Relaxed structures: Sr2RuSnO6

In Sr2RuSnO6, every Ru atom was replaced by Ti, Nb or Ta. Each began in the structure of Sr2RuSnO6, and the atoms and the lattice relaxed within its symmetry.

Sr2RuSnO6 (P4/mmm), spin-polarized, unstable to distortion according to a learned potential, relaxed in AM05 (SIESTA) (doubtful):
{"group": "P4/mmm", "cell": {"a": 5.72, "c": 3.935}, "sites": [["O", "1b", 0, 0, 0.5], ["O", "1d", 0.5, 0.5, 0.5], ["O", "4j", 0.254, 0.254, 0], ["Ru", "1c", 0.5, 0.5, 0], ["Sn", "1a", 0, 0, 0], ["Sr", "2e", 0, 0.5, 0.5]]}

Sr2TiSnO6 (P4/mmm), unstable to distortion according to a learned potential, relaxed in AM05 (SIESTA):
{"group": "P4/mmm", "cell": {"a": 5.644, "c": 4.015}, "sites": [["O", "1b", 0, 0, 0.5], ["O", "1d", 0.5, 0.5, 0.5], ["O", "4j", 0.2575, 0.2575, 0], ["Sn", "1a", 0, 0, 0], ["Sr", "2e", 0, 0.5, 0.5], ["Ti", "1c", 0.5, 0.5, 0]]}

Sr2NbSnO6 (P4/mmm), unstable to distortion according to a learned potential, relaxed in AM05 (SIESTA):
{"group": "P4/mmm", "cell": {"a": 5.814, "c": 4.079}, "sites": [["Nb", "1c", 0.5, 0.5, 0], ["O", "1b", 0, 0, 0.5], ["O", "1d", 0.5, 0.5, 0.5], ["O", "4j", 0.2571, 0.2571, 0], ["Sn", "1a", 0, 0, 0], ["Sr", "2e", 0, 0.5, 0.5]]}

Sr2TaSnO6 (P4/mmm), unstable to distortion according to a learned potential, relaxed in r2SCAN (VASP):
{"group": "P4/mmm", "cell": {"a": 5.912, "c": 4.094}, "sites": [["O", "1b", 0, 0, 0.5], ["O", "1d", 0.5, 0.5, 0.5], ["O", "4j", 0.2649, 0.2649, 0], ["Sn", "1a", 0, 0, 0], ["Sr", "2e", 0, 0.5, 0.5], ["Ta", "1c", 0.5, 0.5, 0]]}

Sr2TaSnO6 (P4/mmm), unstable to distortion according to a learned potential, relaxed in PBEsol (GPAW):
{"group": "P4/mmm", "cell": {"a": 5.88, "c": 4.079}, "sites": [["O", "1b", 0, 0, 0.5], ["O", "1d", 0.5, 0.5, 0.5], ["O", "4j", 0.2635, 0.2635, 0], ["Sn", "1a", 0, 0, 0], ["Sr", "2e", 0, 0.5, 0.5], ["Ta", "1c", 0.5, 0.5, 0]]}

Sr2TaSnO6 (P4/mmm), unstable to distortion according to a learned potential, relaxed in AM05 (SIESTA):
{"group": "P4/mmm", "cell": {"a": 5.922, "c": 4.104}, "sites": [["O", "1b", 0, 0, 0.5], ["O", "1d", 0.5, 0.5, 0.5], ["O", "4j", 0.2667, 0.2667, 0], ["Sn", "1a", 0, 0, 0], ["Sr", "2e", 0, 0.5, 0.5], ["Ta", "1c", 0.5, 0.5, 0]]}
